Relaxed structures: MgZn3S2Se2

In MgZn3S2Se2, every Mg atom was replaced by Be, Cd or Hg. Each began in the structure of MgZn3S2Se2, and the atoms and the lattice relaxed within its symmetry.

MgZn3S2Se2 (Amm2), relaxed in r2SCAN:
{"group": "Amm2", "cell": {"a": 3.946, "b": 7.94, "c": 11.188}, "sites": [["Mg", "2a", 0, 0, 0.5086], ["S", "4d", 0, 0.2424, 0.1276], ["Se", "2b", 0.5, 0, 0.3698], ["Se", "2b", 0.5, 0, 0.8733], ["Zn", "2a", 0, 0, 0.0055], ["Zn", "4e", 0.5, 0.2482, 0.2439]]}

BeZn3S2Se2 (Amm2), relaxed in PBEsol:
{"group": "Amm2", "cell": {"a": 3.804, "b": 7.574, "c": 10.756}, "sites": [["Be", "2a", 0, 0, 0.5065], ["S", "4d", 0, 0.235, 0.6182], ["Se", "2b", 0.5, 0, 0.3872], ["Se", "2b", 0.5, 0, 0.8759], ["Zn", "2a", 0, 0, 0.0084], ["Zn", "4e", 0.5, 0.2484, 0.2428]]}

CdZn3S2Se2 (Amm2), relaxed in r2SCAN:
{"group": "Amm2", "cell": {"a": 3.97, "b": 8.021, "c": 11.315}, "sites": [["Cd", "2a", 0, 0, 0.5099], ["S", "4d", 0, 0.2364, 0.1304], ["Se", "2b", 0.5, 0, 0.3633], ["Se", "2b", 0.5, 0, 0.8731], ["Zn", "2a", 0, 0, 0.0051], ["Zn", "4e", 0.5, 0.2498, 0.2439]]}

CdZn3S2Se2 (Amm2), relaxed in PBEsol:
{"group": "Amm2", "cell": {"a": 3.945, "b": 7.964, "c": 11.24}, "sites": [["Cd", "2a", 0, 0, 0.5098], ["S", "4d", 0, 0.2368, 0.1304], ["Se", "2b", 0.5, 0, 0.3633], ["Se", "2b", 0.5, 0, 0.8733], ["Zn", "2a", 0, 0, 0.0053], ["Zn", "4e", 0.5, 0.2495, 0.7437]]}

HgZn3S2Se2 (Amm2), relaxed in r2SCAN:
{"group": "Amm2", "cell": {"a": 3.974, "b": 8.036, "c": 11.34}, "sites": [["Hg", "2a", 0, 0, 0.5113], ["S", "4d", 0, 0.2345, 0.1312], ["Se", "2b", 0.5, 0, 0.3614], ["Se", "2b", 0.5, 0, 0.8729], ["Zn", "2a", 0, 0, 0.0045], ["Zn", "4e", 0.5, 0.2492, 0.7438]]}

HgZn3S2Se2 (Amm2), relaxed in PBEsol:
{"group": "Amm2", "cell": {"a": 3.952, "b": 7.98, "c": 11.264}, "sites": [["Hg", "2a", 0, 0, 0.511], ["S", "4d", 0, 0.2351, 0.1312], ["Se", "2b", 0.5, 0, 0.3614], ["Se", "2b", 0.5, 0, 0.8733], ["Zn", "2a", 0, 0, 0.0048], ["Zn", "4e", 0.5, 0.2485, 0.7436]]}

CdZn3S2Se2 (Amm2), held on the lattice of MgZn3S2Se2, relaxed in r2SCAN:
{"group": "Amm2", "cell": {"a": 3.946, "b": 7.94, "c": 11.188}, "sites": [["Cd", "2a", 0, 0, 0.5102], ["S", "4d", 0, 0.2358, 0.1307], ["Se", "2b", 0.5, 0, 0.3635], ["Se", "2b", 0.5, 0, 0.8731], ["Zn", "2a", 0, 0, 0.0046], ["Zn", "4e", 0.5, 0.2498, 0.7436]]}

CdZn3S2Se2 (Amm2), held on the lattice of MgZn3S2Se2, relaxed in PBEsol:
{"group": "Amm2", "cell": {"a": 3.923, "b": 7.908, "c": 11.131}, "sites": [["Cd", "2a", 0, 0, 0.5103], ["S", "4d", 0, 0.2363, 0.1306], ["Se", "2b", 0.5, 0, 0.3635], ["Se", "2b", 0.5, 0, 0.8732], ["Zn", "2a", 0, 0, 0.0049], ["Zn", "4e", 0.5, 0.2493, 0.7435]]}
